Relaxed structures: Ta3B2

In Ta3B2, one B atom in 12 was replaced by S, Cl or Te. All runs used one cell of 30 atoms, in which the atoms and the lattice relaxed.

S substituting for B in Ta3B2 (P4/mbm), 1 in 12, relaxed in r2SCAN:
{"group": "Amm2", "cell": {"a": 9.91, "b": 8.753, "c": 8.822}, "sites": [["B", "2a", 0, 0, 0.1333], ["B", "4c", 0.3346, 0, 0.8901], ["B", "4c", 0.3347, 0, 0.1099], ["B", "4d", 0, 0.1083, 0.4992], ["B", "8f", 0.3351, 0.1104, 0.4993], ["S", "2a", 0, 0, 0.8802], ["Ta", "2b", 0.5, 0, 0.3229], ["Ta", "2b", 0.5, 0, 0.6759], ["Ta", "4c", 0.169, 0, 0.3254], ["Ta", "4c", 0.172, 0, 0.6682], ["Ta", "4d", 0, 0.2468, 0.2476], ["Ta", "4e", 0.5, 0.1761, 0.0001], ["Ta", "8f", 0.1706, 0.1785, 0.0022], ["Ta", "8f", 0.3345, 0.25, 0.7502]]}

S substituting for B in Ta3B2 (P4/mbm), 1 in 12, relaxed in PBEsol:
{"group": "Amm2", "cell": {"a": 9.852, "b": 8.714, "c": 8.778}, "sites": [["B", "2a", 0, 0, 0.1321], ["B", "4c", 0.3347, 0, 0.8903], ["B", "4c", 0.3347, 0, 0.1097], ["B", "4d", 0, 0.1084, 0.4991], ["B", "8f", 0.3351, 0.1103, 0.4994], ["S", "2a", 0, 0, 0.8806], ["Ta", "2b", 0.5, 0, 0.3225], ["Ta", "2b", 0.5, 0, 0.6765], ["Ta", "4c", 0.1689, 0, 0.3252], ["Ta", "4c", 0.1718, 0, 0.669], ["Ta", "4d", 0, 0.2469, 0.2477], ["Ta", "4e", 0.5, 0.1765, 0], ["Ta", "8f", 0.1704, 0.1787, 0.002], ["Ta", "8f", 0.3345, 0.2499, 0.2502]]}

Cl substituting for B in Ta3B2 (P4/mbm), 1 in 12, relaxed in r2SCAN:
{"group": "Amm2", "cell": {"a": 9.935, "b": 8.758, "c": 8.842}, "sites": [["B", "2a", 0, 0, 0.1441], ["B", "4c", 0.3332, 0, 0.8903], ["B", "4c", 0.3354, 0, 0.1105], ["B", "4d", 0, 0.1083, 0.4999], ["B", "8f", 0.336, 0.1119, 0.4989], ["Cl", "2a", 0, 0, 0.8668], ["Ta", "2b", 0.5, 0, 0.3224], ["Ta", "2b", 0.5, 0, 0.6761], ["Ta", "4c", 0.1699, 0, 0.3272], ["Ta", "4c", 0.1763, 0, 0.6648], ["Ta", "4d", 0, 0.2454, 0.2462], ["Ta", "4e", 0.5, 0.1754, 0], ["Ta", "8f", 0.1726, 0.1805, 0.0041], ["Ta", "8f", 0.3348, 0.2499, 0.7501]]}

Cl substituting for B in Ta3B2 (P4/mbm), 1 in 12, relaxed in PBEsol:
{"group": "Amm2", "cell": {"a": 9.877, "b": 8.718, "c": 8.794}, "sites": [["B", "2a", 0, 0, 0.1422], ["B", "4c", 0.3334, 0, 0.8905], ["B", "4c", 0.3353, 0, 0.1103], ["B", "4d", 0, 0.1082, 0.4997], ["B", "8f", 0.336, 0.1117, 0.499], ["Cl", "2a", 0, 0, 0.8679], ["Ta", "2b", 0.5, 0, 0.322], ["Ta", "2b", 0.5, 0, 0.6766], ["Ta", "4c", 0.1698, 0, 0.3268], ["Ta", "4c", 0.1757, 0, 0.6659], ["Ta", "4d", 0, 0.2457, 0.2465], ["Ta", "4e", 0.5, 0.1759, 0], ["Ta", "8f", 0.1721, 0.1804, 0.0039], ["Ta", "8f", 0.3347, 0.25, 0.2501]]}

Te substituting for B in Ta3B2 (P4/mbm), 1 in 12, relaxed in r2SCAN:
{"group": "Amm2", "cell": {"a": 10.02, "b": 8.863, "c": 8.897}, "sites": [["B", "2a", 0, 0, 0.142], ["B", "4c", 0.3356, 0, 0.1101], ["B", "4c", 0.336, 0, 0.8905], ["B", "4d", 0, 0.1082, 0.4988], ["B", "8f", 0.3387, 0.1097, 0.498], ["Ta", "2b", 0.5, 0, 0.3221], ["Ta", "2b", 0.5, 0, 0.6764], ["Ta", "4c", 0.1722, 0, 0.3244], ["Ta", "4c", 0.1788, 0, 0.66], ["Ta", "4d", 0, 0.2398, 0.2447], ["Ta", "4e", 0.5, 0.1755, 0.0001], ["Ta", "8f", 0.1789, 0.1875, 0.0057], ["Ta", "8f", 0.3371, 0.2497, 0.7509], ["Te", "2a", 0, 0, 0.8836]]}

Te substituting for B in Ta3B2 (P4/mbm), 1 in 12, relaxed in PBEsol:
{"group": "Amm2", "cell": {"a": 9.962, "b": 8.824, "c": 8.853}, "sites": [["B", "2a", 0, 0, 0.1418], ["B", "4c", 0.3356, 0, 0.1098], ["B", "4c", 0.3359, 0, 0.8906], ["B", "4d", 0, 0.1083, 0.4989], ["B", "8f", 0.339, 0.1096, 0.4979], ["Ta", "2b", 0.5, 0, 0.3215], ["Ta", "2b", 0.5, 0, 0.677], ["Ta", "4c", 0.1722, 0, 0.3242], ["Ta", "4c", 0.1789, 0, 0.6603], ["Ta", "4d", 0, 0.2397, 0.2447], ["Ta", "4e", 0.5, 0.1759, 0.0002], ["Ta", "8f", 0.1789, 0.1881, 0.0057], ["Ta", "8f", 0.3371, 0.2498, 0.751], ["Te", "2a", 0, 0, 0.8837]]}
